Orthorhombic Gd3Au6Sn3Si2 from first principles

The starting structure is that of Nd3Au6Sn5 (Pmmn), with Nd replaced by Gd, and the Sn on one of its sites replaced by Si.

Method
VASP relaxed the atoms and the lattice in PBE+U, with PBE PAW potentials (Si, Sn_d, Gd, Au), a 520 eV cutoff, Gaussian smearing of 0.1 eV, U = 6 eV on Gd f and 6×2×3 k-points along the computed cell's own vectors. The spins are collinear and spin–orbit coupling is left out, so no moment has an orbital part. An atom's moment is the part within a sphere round it, so the atoms' moments needn't add up to the cell's. In a test, a search of spin orders like the one below ended with antiparallel spins for three in four known antiferromagnets, and with parallel ones for seven in eight ferromagnets.

Computing times, on virtual CPUs of a shared Intel Xeon server
Method | k-points | Work | Runs | Total CPU time
PBE+U (VASP) | 6×2×3 | 1 cell of 28 atoms, relaxed | 10 | 56 h
A total includes any relaxation, mostly from another method's geometry, and further runs for band edges, spin states, other properties or references, whose cells and meshes can differ.

The PBE+U formation energy is against the pure elements, each relaxed by the same method, and has no fitted corrections. In a test on known compounds, such values lay typically 0.05 eV per atom from measured enthalpies, and over 0.18 in one case of ten. It doesn't show whether the crystal is stable against other compounds.

Structure
The crystal is orthorhombic (Pmmn). Its 28-atom cell in fractional coordinates:
a, b, c = 4.469, 13.44, 9.991 Å; α, β, γ = 90°, 90°, 90°
Si 0.5 0.64 0.5197
Si 0.5 0.36 0.5197
Si 0 0.86 0.4803
Si 0 0.14 0.4803
Sn 0.5 0.84 0.8694
Sn 0.5 0.16 0.8694
Sn 0 0.66 0.1306
Sn 0 0.34 0.1306
Sn 0.5 0.5 0.7518
Sn 0 0 0.2482
Gd 0.5 0.5 0.2694
Gd 0 0 0.7306
Gd 0.5 0.812 0.2617
Gd 0.5 0.188 0.2617
Gd 0 0.688 0.7383
Gd 0 0.312 0.7383
Au 0.5 0.644 0.9681
Au 0.5 0.356 0.9681
Au 0 0.856 0.0319
Au 0 0.144 0.0319
Au 0 0.5 0.9497
Au 0.5 0 0.0503
Au 0.5 0.8257 0.596
Au 0.5 0.1743 0.596
Au 0 0.6743 0.404
Au 0 0.3257 0.404
Au 0 0.5 0.5571
Au 0.5 0 0.4429

Spin moments in μB, in the same order of atoms:
PBE+U: 0.00 0.00 0.00 0.00 0.01 0.01 −0.01 −0.01 0.02 −0.02 6.96 −6.96 6.92 6.92 −6.92 −6.92 0.00 0.00 0.00 0.00 0.01 −0.01 0.00 0.00 0.00 0.00 0.02 −0.02

Results
Net spin moment of the 28-atom cell: PBE+U gives 0.00 μB
Formation energy: PBE+U gives −0.530 eV/atom
Volume: PBE+U gives 21.43 Å³ per atom

In PBE+U the state given has antiparallel spins that cancel, and no gap or one of under 0.1 eV. Its spins started with sizes of 7 μB on Gd. The crystal was first relaxed from a start with parallel spins, and two other patterns of signs were then tried at that geometry. The lower lay 4 meV per atom of Gd below the first state, so it was relaxed in its turn and is the one given. The first had parallel spins, with a net moment of 43.11 μB for this cell. So small a difference leaves the true order open. The relaxation kept the symmetry of the atoms and their starting spins. Any distortions of under 0.02 Å were then averaged out.